Relaxed structures: ScAsS3

In ScAsS3, one As atom in 8 was replaced by Sn or Bi. All runs used one cell of 40 atoms, in which the atoms and the lattice relaxed.

ScAsS3 (Pnma), relaxed in r2SCAN+D3(BJ):
{"group": "Pnma", "cell": {"a": 9.519, "b": 3.61, "c": 12.828}, "sites": [["As", "4c", 0.0605, 0.25, 0.6392], ["S", "4c", 0.008, 0.75, 0.1186], ["S", "4c", 0.1622, 0.25, 0.4774], ["S", "4c", 0.1957, 0.75, 0.7064], ["Sc", "4c", 0.1507, 0.25, 0.0361]]}

ScAsS3 (Pnma), relaxed in rVV10:
{"group": "Pnma", "cell": {"a": 9.646, "b": 3.682, "c": 12.634}, "sites": [["As", "4c", 0.0573, 0.75, 0.6404], ["S", "4c", 0.0144, 0.25, 0.12], ["S", "4c", 0.1629, 0.75, 0.471], ["S", "4c", 0.1954, 0.25, 0.7075], ["Sc", "4c", 0.153, 0.75, 0.0331]]}

Sn substituting for As in ScAsS3 (Pnma), 1 in 8, spin-polarized, relaxed in r2SCAN+D3(BJ):
40
Lattice="0 -7.2772 0 9.5151 0 -0.0533 -0.0681 3.6386 12.6962" pbc="T T T"
S 3.215 -4.569 0.34
S 3.215 -0.889 0.34
Sc 8.063 -4.559 0.37
Sc 8.063 -0.899 0.37
S 9.43 -6.368 1.428
S 9.431 -2.729 1.424
As 5.447 -2.729 1.842
Sn 5.188 -6.368 1.91
S 6.734 -4.44 2.646
S 6.734 -1.018 2.646
S 1.777 -4.551 3.701
S 1.777 -0.907 3.701
As 0.488 -2.729 4.535
As 0.492 0.91 4.553
S 4.571 -2.729 4.788
S 4.576 0.91 4.752
Sc 3.233 -4.535 5.87
Sc 3.233 -0.923 5.87
S 7.921 -4.546 5.976
S 7.921 -0.912 5.976
S 1.471 -2.729 6.623
S 1.484 0.91 6.628
Sc 6.143 -2.729 6.728
Sc 6.161 0.91 6.735
S 4.808 -4.56 7.793
S 4.808 -0.898 7.793
As 8.896 -4.545 8.058
As 8.896 -0.913 8.058
S 7.609 -2.729 8.904
S 7.609 0.91 8.902
S 2.918 -2.729 10.081
S 2.913 0.91 10.113
As 4.185 -0.924 10.987
As 4.185 2.743 10.987
S 0.047 -0.902 11.158
S 0.047 2.722 11.158
Sc 1.377 -2.729 12.206
Sc 1.385 0.91 12.228
S 6.26 -2.729 12.308
S 6.23 0.91 12.373

Sn substituting for As in ScAsS3 (Pnma), 1 in 8, spin-polarized, relaxed in rVV10:
40
Lattice="0 -7.4095 0 9.6443 0 -0.041 -0.0531 3.7047 12.6127" pbc="T T T"
Sc 8.148 -4.647 0.349
Sc 8.148 -0.91 0.349
S 3.222 -4.642 0.374
S 3.222 -0.915 0.374
S 9.51 -6.483 1.441
S 9.515 -2.779 1.426
As 5.519 -2.779 1.848
Sn 5.197 -6.483 1.896
S 6.836 -4.524 2.637
S 6.836 -1.034 2.637
S 1.826 -4.634 3.683
S 1.826 -0.923 3.683
As 0.489 -2.779 4.5
As 0.492 0.926 4.523
S 4.6 -2.779 4.77
S 4.61 0.926 4.773
Sc 3.278 -4.617 5.889
S 8.031 -4.631 5.887
Sc 3.278 -0.94 5.889
S 8.031 -0.926 5.887
S 1.509 -2.779 6.657
Sc 6.262 -2.779 6.67
S 1.523 0.926 6.664
Sc 6.275 0.926 6.7
S 4.937 -4.635 7.778
S 4.937 -0.922 7.778
As 9.058 -4.626 8.028
As 9.058 -0.931 8.028
S 7.731 -2.779 8.866
S 7.736 0.926 8.876
S 2.95 -2.779 9.989
S 2.949 0.926 10.01
As 4.261 -0.941 10.886
As 4.261 2.793 10.886
S 0.097 -0.924 11.066
S 0.097 2.776 11.066
Sc 1.418 -2.779 12.148
S 6.386 -2.779 12.143
Sc 1.421 0.926 12.154
S 6.343 0.926 12.226

Bi substituting for As in ScAsS3 (Pnma), 1 in 8, relaxed in r2SCAN+D3(BJ):
40
Lattice="0 -7.279 0 9.4872 0 -0.0346 -0.044 3.6395 12.8606" pbc="T T T"
S 3.183 -4.551 0.268
S 3.183 -0.909 0.268
Sc 8.048 -4.559 0.415
Sc 8.048 -0.9 0.415
S 9.436 -6.369 1.447
S 9.448 -2.73 1.434
Bi 5.048 -6.369 1.936
As 5.44 -2.73 1.876
S 6.727 -4.439 2.692
S 6.727 -1.02 2.692
S 1.797 -4.556 3.779
S 1.797 -0.903 3.779
As 0.513 -2.73 4.618
As 0.511 0.91 4.641
S 4.599 -2.73 4.893
S 4.621 0.91 4.899
Sc 3.259 -4.537 5.965
Sc 3.259 -0.922 5.965
S 7.918 -4.549 6.104
S 7.918 -0.91 6.104
S 1.487 -2.73 6.701
S 1.5 0.91 6.711
Sc 6.144 -2.73 6.854
Sc 6.16 0.91 6.882
S 4.799 -4.552 7.916
S 4.799 -0.907 7.916
As 8.89 -4.546 8.186
As 8.89 -0.913 8.186
S 7.604 -2.73 9.032
S 7.612 0.91 9.045
S 2.92 -2.73 10.199
S 2.909 0.91 10.206
As 4.183 -0.913 11.087
As 4.183 2.733 11.087
S 0.024 -0.91 11.299
S 0.024 2.73 11.299
Sc 1.371 -2.73 12.329
Sc 1.369 0.91 12.333
S 6.271 -2.73 12.482
S 6.242 0.91 12.579

Bi substituting for As in ScAsS3 (Pnma), 1 in 8, relaxed in rVV10:
40
Lattice="0 -7.4176 0 9.6313 0 -0.0291 -0.0378 3.7088 12.7045" pbc="T T T"
S 3.209 -4.633 0.32
S 3.209 -0.93 0.32
Sc 8.151 -4.646 0.384
Sc 8.151 -0.917 0.384
S 9.539 -2.782 1.441
S 9.514 -6.49 1.463
Bi 5.109 -6.49 1.912
As 5.496 -2.782 1.855
S 6.822 -4.526 2.673
S 6.822 -1.038 2.673
S 1.849 -4.643 3.726
S 1.849 -0.92 3.726
As 0.512 -2.782 4.538
As 0.512 0.927 4.571
S 4.624 -2.782 4.833
S 4.643 0.927 4.856
Sc 3.301 -4.62 5.945
Sc 3.301 -0.943 5.945
S 8.033 -4.638 5.963
S 8.033 -0.925 5.963
S 1.525 -2.782 6.696
Sc 6.267 -2.782 6.748
S 1.542 0.927 6.708
Sc 6.283 0.927 6.786
S 4.938 -4.635 7.853
S 4.938 -0.928 7.853
As 9.057 -4.632 8.107
As 9.057 -0.931 8.107
S 7.728 -2.782 8.943
S 7.737 0.927 8.963
S 2.937 -2.782 10.05
S 2.94 0.927 10.057
As 4.259 -0.936 10.919
As 4.259 2.791 10.919
S 0.078 -0.929 11.146
S 0.078 2.783 11.146
Sc 1.407 -2.782 12.216
S 6.397 -2.782 12.247
Sc 1.405 0.927 12.212
S 6.359 0.927 12.342
